Computed properties of Cs2PoI6 (I4/m)

This crystal was built from Rb2PoBr6 (I4/m; itself a constructed crystal) by replacing Br by I, then replacing Rb by Cs.

PBEsol: plane-wave DFT (our DFT code), gave the structure
HSE06: hybrid DFT (VASP), at the PBEsol geometry
r2SCAN: meta-GGA DFT (our DFT code), relaxed for itself

Computing times, on virtual CPUs of a shared AMD EPYC server
Method | k-points | One run
PBEsol (our DFT code) | 4×4×4 | 56 s on 1 CPU
r2SCAN (our DFT code) | 4×4×4 | 53 s on 1 CPU
MVS (VASP) | 4×4×4 | not given
HSE06 (VASP) | 2×2×2 | not given
PBEsol0 (our DFT code) | 2×2×2 | 70 s on 2 CPUs
One run is the wall time to compute the 9-atom cell from scratch, at fixed geometry with those k-points, plus any analysis of its bands, orbitals and charges, which differs between methods.

Spin-orbit coupling is left out of the properties listed below, though the crystal holds I. The formation energy's elemental references include the I2 molecule. Spin-orbit coupling splits the 6p bands of Po by 2 eV or more, so the gaps, masses and densities of states of a method without it are rough.

The crystal is tetragonal (I4/m). Its primitive cell in POSCAR format:
Cs2PoI6
1.0
-4.1261 4.1261 5.9057
4.1261 -4.1261 5.9057
4.1261 4.1261 -5.9057
I Cs Po
6 2 1
Direct
0.2532 0.2532 0
0.7468 0.7468 0
0.273 0.2381 0.5111
0.727 0.7619 0.4889
0.2381 0.727 0.9652
0.7619 0.273 0.0348
0.75 0.25 0.5
0.25 0.75 0.5
0 0 0

At 0 K, PBEsol finds no imaginary vibration at the zone centre, though r2SCAN finds a vibration that is very soft or unstable. The machine-learned potential PET-MAD-S 1.6 relaxes the crystal into a higher symmetry, or very nearly so.

Band gap (eV): PBEsol gives 1.39, HSE06 gives 2.21, r2SCAN gives 1.83
Formation energy (eV/atom): PBEsol gives −1.085, r2SCAN gives −1.177
Volume per atom (Å³): PBEsol gives 44.69, r2SCAN gives 48.01
Bulk modulus (GPa): PBEsol gives 11

In PBEsol the gap is indirect; the valence edge is mainly I p; the conduction edge is mainly Po p and I p. Local-orbital vdW-DF in the program SIESTA disagrees on the volume per atom, giving 52.37 Å³. The hybrid PBEsol0 in our DFT code disagrees on the band gap, giving 2.81 eV.

A sample of this composition has been made, with a cell that fits Fm-3m (Bagnall et al., 1956).